Relaxed structures from a DFT study of interstitial Ru in GeAsSe (Pnna)

They can include metastable forms and reference structures, such as a clean host or a free molecule. Learned potentials proposed many of the starting structures, and made any amorphous part.

A periodic cell (As16Ge16RuSe16, charge +2), relaxed in r2SCAN+rVV10:
49
Lattice="10.1717 0 0 0 10.1885 0 0 0 11.9088" pbc="T T T"
Se 7.376 1.4 1.111
Se 5.122 8.979 1.062
Ru 4.805 1.329 1.282
Se 2.235 1.547 1.336
Se 0.513 8.458 1.327
As 2.922 5.845 1.445
As 4.739 4.123 1.549
As 9.841 4.12 1.541
As 8.143 5.886 1.468
Ge 6.518 10.012 2.683
Ge 3.944 7.644 2.833
Ge 1.294 10.11 2.835
Ge 8.629 2.495 2.928
Ge 9.216 7.526 2.961
Ge 3.582 2.612 3.106
Ge 6.438 5.07 3.055
Ge 1.281 5.054 3.185
As 4.776 0.797 4.257
As 9.759 0.841 4.362
Se 5.534 6.787 4.4
As 8.083 9.195 4.378
As 2.963 9.252 4.402
Se 7.21 3.441 4.575
Se 0.357 6.595 4.704
Se 2.188 3.523 4.753
Se 9.711 3.48 7.288
Se 2.955 6.67 7.25
Se 7.831 6.659 7.257
Se 4.736 3.422 7.45
As 2.158 0.933 7.544
As 0.389 9.371 7.467
As 7.234 0.937 7.638
As 5.468 9.391 7.597
Ge 8.827 5.122 8.74
Ge 3.792 5.116 8.815
Ge 1.485 7.664 8.838
Ge 1.004 2.596 8.948
Ge 6.536 7.672 8.981
Ge 6.192 2.58 9.134
Ge 3.77 0.035 9.188
Ge 8.938 10.183 9.155
As 0.331 6.059 10.279
As 2.041 4.313 10.364
As 5.414 6.036 10.429
As 7.203 4.352 10.471
Se 9.849 1.589 10.643
Se 2.831 8.595 10.588
Se 8.032 8.564 10.611
Se 4.475 1.783 10.744

A periodic cell (As16Ge16RuSe16, charge +4), relaxed in r2SCAN+rVV10 with forces of up to 0.16 eV/Å left:
49
Lattice="10.1717 0 0 0 10.1885 0 0 0 11.9088" pbc="T T T"
Ru 3.837 0.002 0.228
Se 2.307 1.471 1.35
Se 7.154 1.545 1.288
Se 0.481 8.581 1.29
Se 5.314 8.644 1.328
As 9.776 4.151 1.519
As 8.083 5.929 1.498
As 4.715 4.192 1.572
As 2.945 5.881 1.55
Ge 6.36 0.012 2.889
Ge 8.592 2.534 2.929
Ge 9.205 7.588 2.92
Ge 1.248 10.114 2.905
Ge 3.753 2.561 3.124
Ge 1.242 5.024 3.139
Ge 6.394 5.115 3.119
Ge 3.857 7.557 3.096
As 9.717 0.895 4.38
As 8.062 9.236 4.367
As 4.717 0.822 4.539
As 2.891 9.287 4.535
Se 2.103 3.37 4.596
Se 7.263 3.533 4.629
Se 0.371 6.622 4.638
Se 5.518 6.772 4.575
Se 9.825 3.554 7.285
Se 7.985 6.665 7.271
As 5.647 9.34 7.341
As 2.006 0.911 7.372
Se 4.649 3.452 7.388
Se 2.943 6.783 7.38
As 7.356 0.945 7.5
As 0.274 9.307 7.475
Ge 3.826 0.011 8.722
Ge 8.893 5.111 8.78
Ge 6.298 2.654 8.873
Ge 3.793 5.123 8.852
Ge 1.305 7.598 8.853
Ge 6.608 7.687 8.913
Ge 1.043 2.572 8.952
Ge 8.909 0.038 9.181
As 2.107 4.26 10.419
As 0.371 6.003 10.44
As 5.486 6.039 10.359
Se 4.465 1.569 10.473
As 7.199 4.284 10.456
Se 3.177 8.643 10.469
Se 7.938 8.659 10.632
Se 9.844 1.616 10.652

A periodic cell (As16Ge16RuSe16), relaxed in r2SCAN+rVV10 with forces of up to 0.16 eV/Å left:
49
Lattice="10.1717 0 0 0 10.1885 0 0 0 11.9088" pbc="T T T"
As 2.518 6.686 1.035
Ru 2.02 4.454 1.208
Se 7.457 1.305 1.265
Se 2.196 1.637 1.317
As 4.569 4.033 1.292
As 9.669 4.065 1.28
Se 5.455 8.521 1.278
As 8.105 5.941 1.45
Se 0.543 8.447 1.451
Ge 6.462 10.015 2.786
Ge 1.288 0.078 2.927
Ge 8.691 2.495 2.913
Ge 6.204 5.072 2.852
Ge 3.884 7.664 2.87
Ge 3.778 2.475 2.953
Ge 9.204 7.427 3.07
Ge 1.43 4.767 3.398
As 4.871 0.829 4.402
Se 7.126 3.494 4.412
As 8.087 9.153 4.429
As 3.035 9.369 4.405
As 9.716 0.854 4.479
Se 5.257 6.538 4.479
Se 0.344 6.343 4.742
Se 2.393 3.215 4.846
Se 7.819 6.628 7.218
Se 9.844 3.532 7.332
Se 2.915 6.623 7.299
Se 4.681 3.504 7.411
As 2.171 1.023 7.529
As 7.237 0.951 7.529
As 0.464 9.411 7.456
As 5.495 9.37 7.479
Ge 8.826 5.14 8.736
Ge 3.79 5.117 8.899
Ge 1.512 7.722 8.877
Ge 6.535 7.678 8.929
Ge 6.145 2.576 9.042
Ge 8.928 0.025 9.071
Ge 3.835 0.085 9.075
Ge 1.035 2.599 9.059
As 0.26 6.165 10.293
As 7.215 4.297 10.43
As 5.475 6.029 10.433
As 1.973 4.41 10.498
Se 2.963 8.642 10.528
Se 8.037 8.595 10.537
Se 9.753 1.596 10.642
Se 4.736 1.579 10.673

A periodic cell (As16Ge16RuSe16, charge -2), relaxed in r2SCAN+rVV10 with forces of up to 0.11 eV/Å left:
49
Lattice="10.1717 0 0 0 10.1885 0 0 0 11.9088" pbc="T T T"
As 4.58 4.635 0.893
As 2.929 6.423 0.965
Ru 2.12 4.177 1.217
Se 2.435 1.602 1.347
Se 0.356 8.718 1.312
Se 7.162 1.511 1.442
Se 5.462 8.62 1.402
As 9.728 4.054 1.46
As 8.104 5.897 1.47
Ge 1.281 0.121 2.845
Ge 6.169 5.024 2.864
Ge 3.877 7.618 2.888
Ge 9.188 7.577 2.923
Ge 8.629 2.515 3.01
Ge 6.279 10.143 2.999
Ge 3.763 2.772 3.166
Ge 1.311 4.712 3.338
As 8.062 9.194 4.41
As 2.883 9.252 4.421
As 9.735 0.87 4.474
Se 7.189 3.604 4.545
Se 5.2 6.465 4.509
As 4.62 0.76 4.628
Se 0.413 6.525 4.569
Se 1.967 3.096 4.917
Se 8.003 6.656 7.154
Se 2.878 6.519 7.35
As 5.575 9.392 7.276
As 7.317 0.963 7.436
Se 4.616 3.481 7.399
Se 9.857 3.525 7.374
As 2.17 0.97 7.527
As 0.483 9.337 7.485
Ge 8.877 5.169 8.751
Ge 6.523 7.647 8.792
Ge 6.192 2.561 8.934
Ge 1.545 7.677 8.944
Ge 3.926 0.011 8.968
Ge 3.778 5.048 8.987
Ge 1.045 2.542 9.076
Ge 8.922 10.174 9.057
As 7.266 4.244 10.361
As 5.54 5.976 10.441
As 0.287 6.13 10.383
Se 3.105 8.585 10.503
Se 8.013 8.552 10.484
Se 4.86 1.49 10.576
As 1.957 4.306 10.59
Se 9.769 1.519 10.654

A periodic cell (As16Ge16RuSe16, charge -4), relaxed in r2SCAN+rVV10:
49
Lattice="10.1717 0 0 0 10.1885 0 0 0 11.9088" pbc="T T T"
Se 1.772 1.982 0.885
Se 0.448 8.477 1.157
Se 5.432 8.749 1.18
Se 7.242 1.655 1.373
As 9.723 4.317 1.373
As 4.802 4.136 1.501
As 3.111 5.931 1.473
As 7.983 6.02 1.553
Ge 1.63 0.007 2.377
Ge 3.581 2.224 2.553
Ge 6.385 0.047 2.912
Ge 8.918 2.49 2.875
Ge 1.357 5.005 2.937
Ge 9.226 7.647 2.896
Ge 4.084 7.638 2.967
Ru 3.964 10.038 3.085
Ge 6.413 5 3.171
As 0.084 0.717 4.229
Se 2.278 3.345 4.349
As 8.3 9.369 4.33
Se 0.411 6.511 4.508
Se 7.523 3.486 4.605
Se 5.488 6.635 4.616
As 2.506 9.214 5.024
As 4.024 0.856 5.341
As 5.373 9.56 7.01
Se 4.686 3.56 7.323
Se 2.971 6.666 7.294
As 7.271 0.94 7.397
Se 9.907 3.578 7.384
Se 7.856 6.708 7.352
As 0.36 9.342 7.528
As 1.967 1.042 7.618
Ge 8.855 5.164 8.795
Ge 3.828 0.035 8.888
Ge 6.181 2.555 8.882
Ge 3.785 5.09 8.913
Ge 1.515 7.658 8.908
Ge 6.302 7.737 8.984
Ge 8.772 10.121 9.099
Ge 0.923 2.567 9.201
As 7.245 4.184 10.386
As 0.356 6.069 10.391
Se 4.765 1.524 10.492
As 2.056 4.286 10.544
As 5.514 5.881 10.481
Se 3.031 8.621 10.476
Se 8.006 8.5 10.61
Se 9.492 1.574 10.656

A periodic cell (As16Ge16RuSe16, charge -1, net moment 1 μB), relaxed in r2SCAN+rVV10 with forces of up to 0.21 eV/Å left:
49
Lattice="10.1717 0 0 0 10.1885 0 0 0 11.9088" pbc="T T T"
As 3.039 6.319 1.012
As 4.649 4.404 1.115
Ru 2.025 4.208 1.248
Se 2.247 1.597 1.254
Se 7.279 1.446 1.355
As 9.67 4.078 1.428
Se 0.446 8.608 1.355
Se 5.484 8.574 1.367
As 8.086 5.952 1.505
Ge 1.258 0.094 2.854
Ge 3.657 2.689 2.946
Ge 3.906 7.636 2.914
Ge 6.352 10.12 2.904
Ge 8.627 2.513 2.983
Ge 6.219 5.11 2.958
Ge 9.192 7.592 2.975
Ge 1.262 4.756 3.355
As 8.058 9.223 4.439
As 2.95 9.343 4.4
As 4.7 0.871 4.468
As 9.732 0.883 4.471
Se 7.139 3.544 4.524
Se 0.374 6.514 4.636
Se 5.258 6.562 4.576
Se 2.162 3.203 4.876
Se 7.943 6.612 7.149
Se 9.872 3.498 7.341
Se 2.868 6.54 7.333
Se 4.623 3.46 7.41
As 5.529 9.374 7.375
As 2.19 0.971 7.544
As 7.274 0.951 7.455
As 0.484 9.358 7.478
Ge 8.877 5.131 8.725
Ge 6.557 7.643 8.802
Ge 3.775 5.06 8.949
Ge 1.522 7.679 8.929
Ge 8.921 0.004 9.043
Ge 6.173 2.554 8.976
Ge 3.891 0.02 9.051
Ge 1.048 2.546 9.074
As 7.241 4.271 10.367
As 5.526 6.024 10.384
As 0.276 6.114 10.355
Se 3.034 8.583 10.536
Se 8.014 8.559 10.471
Se 4.819 1.52 10.633
Se 9.752 1.539 10.643
As 1.968 4.322 10.57

A periodic cell (As16Ge16RuSe16, charge +1, net moment 1 μB), relaxed in r2SCAN+rVV10 with forces of up to 0.19 eV/Å left:
49
Lattice="10.1717 0 0 0 10.1885 0 0 0 11.9088" pbc="T T T"
As 2.489 6.702 1.051
Se 7.387 1.329 1.242
Ru 1.976 4.444 1.206
Se 2.215 1.642 1.317
Se 5.456 8.497 1.276
As 4.514 4.057 1.389
As 9.692 4.115 1.382
As 8.071 5.96 1.433
Se 0.559 8.426 1.404
Ge 6.453 10.003 2.78
Ge 1.296 0.073 2.897
Ge 8.65 2.461 2.897
Ge 6.211 5.088 2.888
Ge 3.877 7.669 2.875
Ge 3.776 2.43 3.003
Ge 9.224 7.419 3.052
Ge 1.491 4.783 3.44
As 4.868 0.787 4.423
As 9.723 0.85 4.445
Se 7.151 3.509 4.422
As 8.102 9.147 4.407
As 3.005 9.351 4.415
Se 5.222 6.529 4.494
Se 0.366 6.361 4.742
Se 2.396 3.211 4.875
Se 7.817 6.637 7.206
Se 9.829 3.517 7.321
Se 2.914 6.637 7.281
Se 4.7 3.503 7.396
As 7.247 0.942 7.535
As 2.178 1.025 7.531
As 0.46 9.421 7.459
As 5.499 9.368 7.487
Ge 8.831 5.145 8.71
Ge 3.808 5.128 8.863
Ge 1.516 7.733 8.865
Ge 6.543 7.679 8.931
Ge 1.024 2.591 9.047
Ge 6.153 2.573 9.037
Ge 8.933 0.028 9.085
Ge 3.842 0.092 9.077
As 0.263 6.167 10.271
As 7.232 4.299 10.409
As 1.978 4.411 10.436
As 5.478 6.019 10.423
Se 2.967 8.644 10.52
Se 8.052 8.584 10.541
Se 4.742 1.586 10.669
Se 9.771 1.597 10.658

A periodic cell (As16Ge16RuSe16, charge +3, net moment 1 μB), relaxed in r2SCAN+rVV10 with forces of up to 0.20 eV/Å left:
49
Lattice="10.1717 0 0 0 10.1885 0 0 0 11.9088" pbc="T T T"
Ru 3.074 9.994 0.204
Se 0.715 8.931 1.219
Se 4.944 8.902 1.209
Se 7.142 1.729 1.294
As 8.239 5.972 1.359
As 9.88 4.153 1.525
Se 2.331 1.708 1.573
As 4.791 4.273 1.616
As 2.982 5.921 1.571
Ge 9.37 7.671 2.745
Ge 6.301 0.101 2.756
Ge 8.613 2.618 2.962
Ge 1.274 0.161 3.059
Ge 6.526 5.279 3.056
Ge 3.855 7.674 3.061
Ge 1.311 5.057 3.169
Ge 3.855 2.704 3.255
As 8.038 9.219 4.163
As 9.602 0.938 4.454
Se 5.618 6.949 4.471
As 4.798 0.863 4.555
Se 7.352 3.739 4.636
Se 0.431 6.76 4.557
As 2.929 9.36 4.603
Se 2.213 3.529 4.744
Se 2.887 6.548 7.215
As 2.028 0.823 7.319
Se 9.728 3.397 7.343
Se 7.977 6.553 7.29
As 0.29 9.216 7.418
As 5.705 9.303 7.368
Se 4.688 3.283 7.484
As 7.354 0.936 7.651
Ge 3.828 10.11 8.713
Ge 3.782 5.038 8.805
Ge 8.831 4.986 8.829
Ge 1.355 7.485 8.759
Ge 1.088 2.485 8.928
Ge 6.61 7.605 8.924
Ge 6.168 2.466 9.145
Ge 8.985 10.093 9.193
Se 3.124 8.4 10.262
As 2.095 4.209 10.398
As 0.355 5.947 10.364
As 5.43 5.989 10.362
As 7.143 4.239 10.536
Se 4.162 1.403 10.586
Se 7.972 8.548 10.644
Se 10.08 1.371 10.688

A periodic cell (As16Ge16RuSe16, charge +1, net moment 1 μB), relaxed in r2SCAN+rVV10 with forces of up to 0.11 eV/Å left:
49
Lattice="10.1717 0 0 0 10.1885 0 0 0 11.9088" pbc="T T T"
Se 5.473 8.587 1.233
Se 7.189 1.581 1.251
Se 2.086 1.668 1.27
As 4.529 4.18 1.349
Se 0.406 8.557 1.285
As 8.049 5.958 1.4
As 9.769 4.192 1.568
As 2.829 5.949 1.577
Ge 1.22 0.009 2.772
Ge 6.32 10.183 2.762
Ge 8.588 2.483 2.943
Ge 3.549 2.553 2.925
Ge 6.307 5.068 2.941
Ge 9.103 7.617 2.909
Ge 4.016 7.735 2.888
Ge 1.202 5.069 3.231
As 7.982 9.267 4.349
As 4.657 0.904 4.369
As 9.709 0.855 4.399
As 2.906 9.335 4.366
Se 7.172 3.544 4.538
Se 5.289 6.542 4.502
Se 2.227 3.522 4.658
Se 0.287 6.681 4.652
Se 4.8 3.547 7.245
Se 8.068 6.545 7.275
As 5.565 9.294 7.329
As 7.332 0.899 7.4
As 2.113 0.867 7.521
Se 2.691 6.245 7.537
As 0.453 9.234 7.498
Se 0.001 3.567 7.661
Ge 6.246 2.566 8.817
Ge 6.556 7.577 8.786
Ge 8.956 5.119 8.942
Ge 3.867 10.108 8.917
Ge 1.498 7.631 9.033
Ge 8.939 10.183 9.043
Ge 3.78 4.736 9.063
Ge 1.364 2.407 9.326
As 5.511 5.972 10.34
As 7.218 4.191 10.414
Se 4.761 1.548 10.459
Se 3.059 8.584 10.542
Se 7.789 8.704 10.483
As 10.123 6.56 10.614
Se 9.841 1.411 10.697
Ru 2.991 3.318 10.839
As 1.491 4.883 11.517

A periodic cell (As16Ge16RuSe16), relaxed in r2SCAN+rVV10 with forces of up to 0.17 eV/Å left:
49
Lattice="10.1717 0 0 0 10.1885 0 0 0 11.9088" pbc="T T T"
As 4.845 4.217 1.099
Se 4.966 9.205 1.22
Se 7.145 1.519 1.336
Se 2.073 1.762 1.323
Ru 4.605 1.83 1.305
Se 0.412 8.627 1.286
As 2.955 5.851 1.356
As 8.192 5.899 1.454
As 9.83 4.069 1.575
Ge 1.272 0.074 2.779
Ge 3.854 7.682 2.775
Ge 6.33 5.092 2.879
Ge 9.23 7.568 2.922
Ge 8.555 2.549 3.031
Ge 6.228 10.173 2.981
Ge 1.402 4.997 3.069
Ge 3.885 2.284 3.429
Se 5.516 6.849 4.274
As 9.709 0.845 4.376
As 2.732 9.132 4.433
As 8.052 9.187 4.373
Se 7.114 3.595 4.587
Se 0.451 6.568 4.583
Se 2.476 3.646 4.715
As 4.63 0.504 4.886
Se 9.771 3.484 7.238
Se 4.798 3.544 7.343
Se 2.988 6.68 7.264
Se 7.941 6.687 7.257
As 2.145 0.893 7.479
As 0.38 9.333 7.458
As 7.227 0.912 7.577
As 5.53 9.308 7.56
Ge 8.873 5.094 8.72
Ge 3.845 5.125 8.825
Ge 1.496 7.649 8.849
Ge 1.033 2.566 8.909
Ge 6.154 2.575 9.046
Ge 6.608 7.655 8.999
Ge 3.795 0.006 9.095
Ge 8.915 10.182 9.125
As 2.075 4.277 10.342
As 0.361 6.026 10.284
As 7.255 4.283 10.424
As 5.499 6.01 10.443
Se 9.808 1.61 10.588
Se 4.466 1.772 10.593
Se 2.852 8.612 10.558
Se 8.076 8.588 10.64

A periodic cell (As16Ge16RuSe16), relaxed in r2SCAN+rVV10 with forces of up to 0.17 eV/Å left:
49
Lattice="10.1717 0 0 0 10.1885 0 0 0 11.9088" pbc="T T T"
Se 7.23 1.554 1.239
As 4.859 4.16 1.155
Se 5.029 9.134 1.206
Se 0.409 8.588 1.256
Ru 4.663 1.732 1.376
As 2.984 5.825 1.377
As 8.189 5.853 1.436
Se 2.112 1.715 1.456
As 9.874 4.074 1.545
Ge 3.927 7.641 2.795
Ge 1.258 10.15 2.819
Ge 6.357 5.046 2.894
Ge 9.157 7.583 2.877
Ge 6.122 0.146 2.951
Ge 8.614 2.526 2.973
Ge 1.381 5.039 3.084
Ge 3.773 2.264 3.448
Se 5.568 6.796 4.309
As 7.971 9.229 4.308
As 9.695 0.817 4.367
As 2.73 9.029 4.454
Se 7.175 3.537 4.562
Se 0.374 6.606 4.567
Se 2.457 3.718 4.744
As 4.535 0.494 4.934
Se 9.781 3.467 7.251
Se 2.991 6.658 7.258
Se 7.943 6.672 7.256
Se 4.807 3.527 7.357
As 2.149 0.872 7.489
As 0.386 9.309 7.454
As 7.238 0.888 7.61
As 5.539 9.285 7.562
Ge 8.874 5.078 8.724
Ge 3.849 5.111 8.829
Ge 1.502 7.626 8.848
Ge 1.05 2.553 8.919
Ge 6.621 7.639 9.007
Ge 6.162 2.559 9.063
Ge 3.808 10.169 9.097
Ge 8.947 10.166 9.142
As 0.374 5.996 10.283
As 2.095 4.253 10.358
As 7.276 4.255 10.44
As 5.517 5.979 10.442
Se 9.854 1.587 10.614
Se 4.508 1.709 10.624
Se 2.866 8.582 10.554
Se 8.091 8.568 10.646

A periodic cell (As16Ge16RuSe16, charge -2), relaxed in r2SCAN+rVV10 with forces of up to 0.11 eV/Å left:
49
Lattice="10.1717 0 0 0 10.1885 0 0 0 11.9088" pbc="T T T"
Se 2.269 1.408 1.344
Se 7.363 1.481 1.266
Se 5.472 8.593 1.439
As 4.447 4.459 1.523
As 8.071 5.904 1.527
As 9.865 4.221 1.616
Ru 2.712 6.274 1.635
Se 0.847 8.083 1.608
Ge 6.435 10.183 2.84
Ge 8.739 2.507 2.905
Ge 1.475 10.047 2.944
Ge 3.613 2.607 2.957
Ge 6.293 5.055 3.063
Ge 9.164 7.441 3.117
Ge 3.996 7.561 3.073
Ge 1.389 5.161 3.283
As 9.856 0.843 4.353
As 4.8 0.975 4.423
As 8.11 9.26 4.385
Se 7.242 3.42 4.53
As 3.139 9.329 4.574
Se 2.092 3.318 4.654
Se 5.553 6.631 4.684
Se 0.046 6.34 4.901
Se 9.899 3.432 7.22
As 0.286 9.357 7.331
As 2.071 0.909 7.41
Se 4.61 3.536 7.371
Se 7.839 6.574 7.376
As 7.056 0.757 7.508
Se 2.989 6.793 7.498
As 5.354 9.114 7.659
Ge 8.905 4.931 8.713
Ge 1.258 7.716 8.847
Ge 6.049 2.466 8.942
Ge 8.853 0.028 9.031
Ge 1.236 2.652 9.009
Ge 3.849 5.143 8.998
Ge 3.634 0.033 9.084
Ge 6.575 7.559 9.141
As 0.204 6.099 10.329
As 7.412 3.904 10.366
Se 9.794 1.6 10.513
As 5.679 5.754 10.544
Se 4.599 1.567 10.615
Se 8.037 8.667 10.637
Se 2.15 9.114 10.63
As 2.164 4.711 10.733
As 3.546 7.019 11.436

A periodic cell (As16Ge16RuSe16, charge +2), relaxed in r2SCAN+rVV10 with forces of up to 0.12 eV/Å left:
49
Lattice="10.1717 0 0 0 10.1885 0 0 0 11.9088" pbc="T T T"
Se 7.192 1.599 1.155
Se 5.532 8.587 1.164
Se 2.047 1.778 1.275
As 4.514 4.158 1.313
As 8.081 5.997 1.345
Se 0.467 8.536 1.259
As 9.84 4.279 1.624
As 2.832 5.931 1.613
Ge 1.267 0.007 2.726
Ge 6.33 0.031 2.691
Ge 8.623 2.467 2.829
Ge 6.329 5.074 2.848
Ge 4.039 7.779 2.808
Ge 9.127 7.646 2.886
Ge 3.553 2.587 2.953
Ge 1.239 5.119 3.326
As 4.699 0.92 4.342
As 9.74 0.878 4.321
As 7.987 9.311 4.29
As 2.946 9.352 4.327
Se 7.243 3.558 4.431
Se 5.274 6.532 4.399
Se 2.245 3.533 4.708
Se 0.261 6.733 4.684
Se 7.989 6.439 7.207
Se 4.746 3.527 7.311
As 7.304 0.906 7.424
As 5.536 9.29 7.355
As 0.498 9.266 7.495
As 2.152 0.901 7.552
Se 2.616 6.178 7.653
Se 0.027 3.553 7.758
Ge 6.511 7.495 8.712
Ge 6.218 2.558 8.862
Ge 8.904 5.118 8.946
Ge 8.96 0 9.003
Ge 3.855 10.085 8.97
Ge 1.445 7.658 9.079
Ge 3.762 4.697 9.167
Ge 1.351 2.351 9.423
As 7.196 4.192 10.438
As 5.498 5.975 10.366
Se 7.925 8.533 10.366
Se 4.745 1.529 10.512
As 9.967 6.652 10.64
Se 3.006 8.588 10.601
Se 9.834 1.314 10.748
Ru 2.954 3.266 11.002
As 1.468 4.898 11.527

A periodic cell (As16Ge16RuSe16), relaxed in r2SCAN+rVV10 with forces of up to 0.11 eV/Å left:
49
Lattice="10.1717 0 0 0 10.1885 0 0 0 11.9088" pbc="T T T"
Se 2.112 1.603 1.275
Se 7.185 1.568 1.324
Se 0.381 8.557 1.305
Se 5.44 8.565 1.298
As 4.543 4.198 1.395
As 9.712 4.12 1.539
As 8.024 5.922 1.45
As 2.839 5.969 1.556
Ge 1.21 0.001 2.803
Ge 6.302 10.162 2.809
Ge 3.549 2.534 2.924
Ge 9.087 7.599 2.925
Ge 8.567 2.496 3.024
Ge 6.29 5.068 3.024
Ge 4.003 7.687 2.966
Ge 1.178 5.043 3.157
As 9.696 0.824 4.44
As 4.634 0.893 4.401
As 7.972 9.237 4.386
As 2.889 9.323 4.406
Se 2.2 3.519 4.628
Se 7.126 3.525 4.618
Se 0.284 6.632 4.634
Se 5.334 6.569 4.598
Se 4.837 3.566 7.194
Se 8.079 6.587 7.291
As 5.583 9.305 7.324
As 7.343 0.912 7.393
Se 2.713 6.307 7.444
As 2.125 0.873 7.48
As 0.451 9.25 7.482
Se 10.144 3.575 7.588
Ge 6.235 2.57 8.808
Ge 6.574 7.615 8.816
Ge 8.976 5.122 8.927
Ge 3.874 10.125 8.898
Ge 8.947 0.011 9.049
Ge 3.779 4.785 8.966
Ge 1.508 7.628 8.991
Ge 1.384 2.454 9.247
As 5.505 5.977 10.318
As 7.219 4.203 10.391
Se 4.776 1.538 10.46
Se 3.074 8.577 10.505
Se 7.759 8.779 10.516
As 0.018 6.51 10.564
Se 9.879 1.452 10.662
Ru 3.026 3.379 10.695
As 1.51 4.836 11.54

A periodic cell (As16Ge16RuSe16, net moment 2 μB), relaxed in r2SCAN+rVV10:
49
Lattice="10.1717 0 0 0 10.1885 0 0 0 11.9088" pbc="T T T"
Se 7.233 1.596 1.302
Se 2.124 1.67 1.272
Se 0.384 8.584 1.289
Se 5.451 8.582 1.314
As 4.565 4.252 1.418
As 8.049 5.938 1.462
As 2.869 6.035 1.548
As 9.774 4.179 1.585
Ge 1.249 0.014 2.777
Ge 6.33 0.008 2.793
Ge 3.569 2.588 2.935
Ge 9.108 7.625 2.929
Ge 8.617 2.513 3.013
Ge 6.316 5.096 3.041
Ge 4.04 7.678 3.011
Ge 1.249 5.105 3.179
As 9.74 0.841 4.421
As 4.663 0.93 4.383
As 7.993 9.269 4.378
As 2.92 9.357 4.398
Se 2.223 3.549 4.649
Se 7.163 3.527 4.606
Se 5.453 6.632 4.631
Se 0.319 6.687 4.643
Se 4.809 3.544 7.23
Se 8.021 6.536 7.231
As 5.538 9.284 7.312
As 7.312 0.889 7.382
As 2.101 0.855 7.492
Se 2.711 6.249 7.501
As 0.442 9.223 7.461
Se 10.13 3.542 7.613
Ge 6.24 2.555 8.81
Ge 6.528 7.565 8.769
Ge 8.929 5.11 8.895
Ge 3.847 10.096 8.906
Ge 3.769 4.725 9.045
Ge 1.485 7.61 8.992
Ge 8.917 10.149 9.016
Ge 1.325 2.382 9.289
As 5.5 5.959 10.329
Se 4.747 1.538 10.443
As 7.213 4.188 10.396
Se 3.039 8.562 10.521
Se 7.732 8.713 10.468
As 10.115 6.514 10.551
Se 9.817 1.376 10.664
Ru 2.956 3.279 10.763
As 1.424 4.849 11.378

A periodic cell (As16Ge16RuSe16, charge -1, net moment 1 μB), relaxed in r2SCAN+rVV10 with forces of up to 0.13 eV/Å left:
49
Lattice="10.1717 0 0 0 10.1885 0 0 0 11.9088" pbc="T T T"
Se 7.396 1.489 1.248
Se 2.201 1.407 1.348
Se 5.499 8.581 1.377
As 4.386 4.438 1.48
As 8.066 5.885 1.522
As 9.883 4.227 1.633
Ru 2.633 6.259 1.607
Se 0.784 8.076 1.614
Ge 6.424 0.009 2.803
Ge 8.75 2.502 2.919
Ge 3.573 2.598 2.937
Ge 1.431 10.034 2.944
Ge 6.255 5.019 3.013
Ge 4 7.566 2.985
Ge 9.119 7.426 3.132
Ge 1.386 5.178 3.357
As 9.828 0.816 4.374
As 4.775 0.966 4.385
As 8.062 9.256 4.382
Se 7.207 3.404 4.507
As 3.136 9.305 4.519
Se 5.505 6.608 4.618
Se 2.103 3.318 4.678
Se 0.02 6.358 4.933
Se 9.915 3.549 7.23
Se 4.693 3.555 7.369
Se 7.815 6.617 7.368
As 0.359 9.389 7.365
As 7.091 0.782 7.528
As 2.16 0.96 7.454
Se 3.047 6.821 7.517
As 5.383 9.158 7.7
Ge 8.887 5.031 8.748
Ge 1.088 2.594 8.95
Ge 1.33 7.718 8.89
Ge 8.87 0.002 9.04
Ge 6.102 2.495 8.973
Ge 3.855 5.117 8.978
Ge 3.697 0.078 9.163
Ge 6.573 7.571 9.17
As 7.423 3.967 10.395
As 0.321 6.025 10.359
Se 9.774 1.607 10.536
As 2.072 4.307 10.48
As 5.646 5.759 10.568
Se 8.12 8.609 10.646
Se 4.634 1.639 10.663
Se 2.188 9.161 10.675
As 3.571 7.109 11.509

A periodic cell (As16Ge16RuSe16, charge -1, net moment 1 μB), relaxed in r2SCAN+rVV10 with forces of up to 0.13 eV/Å left:
49
Lattice="10.1717 0 0 0 10.1885 0 0 0 11.9088" pbc="T T T"
Se 7.245 1.622 1.345
Se 2.169 1.721 1.252
Se 0.408 8.617 1.26
Se 5.45 8.583 1.403
As 9.771 4.19 1.529
As 4.646 4.341 1.515
As 8.047 5.964 1.489
As 2.93 6.109 1.554
Ge 1.3 0.035 2.754
Ge 6.343 0.037 2.829
Ge 3.605 2.632 2.936
Ge 9.127 7.671 2.905
Ge 8.657 2.55 3.037
Ge 1.26 5.142 3.11
Ge 4.081 7.655 3.143
Ge 6.369 5.157 3.153
As 9.792 0.853 4.414
As 4.691 0.99 4.411
As 8.036 9.302 4.387
As 2.949 9.42 4.422
Se 2.195 3.576 4.609
Se 0.33 6.703 4.607
Se 7.21 3.532 4.66
Se 5.58 6.712 4.766
Se 4.805 3.494 7.189
Se 7.993 6.52 7.229
As 5.505 9.272 7.284
As 7.297 0.851 7.371
As 2.05 0.828 7.46
Se 2.683 6.222 7.453
As 0.412 9.175 7.466
Se 10.046 3.51 7.569
Ge 6.214 2.515 8.798
Ge 6.473 7.541 8.751
Ge 8.907 5.093 8.896
Ge 3.811 10.081 8.877
Ge 3.715 4.664 8.986
Ge 1.467 7.556 8.982
Ge 8.879 10.098 9.022
Ge 1.26 2.372 9.235
As 5.444 5.916 10.288
Se 4.726 1.491 10.424
As 7.171 4.164 10.378
As 10.146 6.431 10.536
Se 3.035 8.526 10.491
Se 7.66 8.685 10.461
Se 9.78 1.349 10.644
Ru 2.885 3.233 10.664
As 1.493 4.847 11.493
